Relaxed structures: Si3GeO8

Shear strain was applied to Si3GeO8 between [010] and [001]. The strain is the decrease of the right angle between them, in hundredths of a radian. Indices refer to the conventional cell of the ordered crystal (C2). On the tetragonal axes of the simpler crystal in which Ge and Si aren't told apart, [001] is of the type <001> and [010] is of the type <110>. Only the atoms relaxed in the strained cells.

Si3GeO8 (C2), +1.12% shear strain between [010] and [001], relaxed in PBEsol (VASP):
12
Lattice="3.5549 0.0037 3.5575 3.5551 0.0361 -3.5575 0.0393 7.0105 0" pbc="T T T"
Si 3.563 1.768 -2.169
O 3.916 3.13 -1.342
O 3.122 0.539 -1.209
O 1.297 5.78 -0.493
O 5.905 4.955 -0.383
Ge 4.964 3.537 -0.009
Si 2.218 7.021 -0.003
O 5.907 2.121 0.354
O 1.29 1.259 0.52
O 3.177 6.495 1.19
O 3.964 3.92 1.365
Si 3.59 5.282 2.179

Si3GeO8 (C2), +2.25% shear strain between [010] and [001], relaxed in PBEsol (VASP):
12
Lattice="3.5548 0.0238 3.5575 3.5552 0.0562 -3.5575 0.0789 7.0105 0" pbc="T T T"
Si 3.567 1.789 -2.163
O 3.904 3.15 -1.325
O 3.102 0.553 -1.223
O 1.313 5.797 -0.472
O 5.918 4.99 -0.407
Ge 4.984 3.569 -0.02
Si 2.256 7.032 -0.004
O 5.937 2.158 0.329
O 1.312 1.273 0.549
O 3.234 6.5 1.17
O 4.02 3.937 1.383
Si 3.625 5.3 2.183

Si3GeO8 (C2), +3.38% shear strain between [010] and [001], relaxed in PBEsol (VASP):
12
Lattice="3.5547 0.0439 3.5575 3.5553 0.0762 -3.5575 0.1185 7.0105 0" pbc="T T T"
Si 3.571 1.812 -2.156
O 3.894 3.171 -1.308
O 3.077 0.571 -1.236
O 1.326 5.817 -0.454
O 5.931 5.024 -0.433
Ge 5.005 3.601 -0.03
Si 2.292 7.042 -0.004
O 5.971 2.197 0.304
O 1.335 1.284 0.584
O 3.29 6.5 1.146
O 4.078 3.952 1.402
Si 3.659 5.318 2.184
